Crystal record: Mg8Au3Bi2 (Cmmm)

The starting structure is a calculated one from the Alexandria database (agm005642707).

How was it computed?
r2SCAN: meta-GGA DFT (our DFT code), gave the structure
PBEsol: plane-wave DFT (our DFT code), relaxed for itself
SevenNet-l3i5: machine-learned potential, relaxed for itself

Computing times, on virtual CPUs of a shared AMD EPYC server
Method | k-points | One run
r2SCAN (our DFT code) | 4×4×7 | 86 s on 1 CPU
r2SCAN (VASP) | 4×4×7 | not given
PBEsol (our DFT code) | 4×4×7 | 59 s on 1 CPU
HSE06 (our DFT code) | 4×4×7 | 2.6 min on 8 CPUs
HSE12s (our DFT code) | 4×4×7 | 2.4 min on 8 CPUs
SevenNet-l3i5 | n/a | under 1 s on 1 CPU
One run is the wall time to compute the 13-atom cell from scratch, at fixed geometry with those k-points, plus any analysis of its bands, orbitals and charges, which differs between methods.

The density of states is a broadened average over interpolated bands, and can be 20% or more from the value at the Fermi level itself.

What does the calculation predict?
Property | r2SCAN | PBEsol | SevenNet-l3i5
Formation energy (eV/atom) | −0.420 | −0.380 | −0.357
Volume per atom (Å³) | 23.02 | 22.84 | 24.34
Bulk modulus (GPa) | n/a | 52 | 43
Density of states within 0.4 eV of E_F (states/eV per atom) | 0.25 | 0.27 | n/a
Highest phonon at Γ (cm⁻¹) | n/a | 279 | 264

It has no band gap in r2SCAN. It has none in HSE06 or HSE12s either. r2SCAN+D4 in our DFT code has no result, as its dispersion term jumps near this geometry.

What is known of its stability?
At 0 K, PBEsol finds no imaginary vibration at the zone centre.

Where are the atoms?
The crystal is orthorhombic (Cmmm). Its primitive cell in extended XYZ format, in Å:
13
Lattice="4.5256 -7.3002 0 4.5256 7.3002 0 0 0 4.5287" pbc="T T T"
Mg 4.526 -5.756 0
Mg 4.526 5.756 0
Mg 4.526 -1.736 0
Mg 4.526 1.736 0
Mg 2.272 1.644 2.264
Mg 6.779 -1.644 2.264
Mg 2.272 -1.644 2.264
Mg 6.779 1.644 2.264
Au 4.526 0 2.264
Au 2.313 0 0
Au 6.739 0 0
Bi 4.526 -3.776 2.264
Bi 4.526 3.776 2.264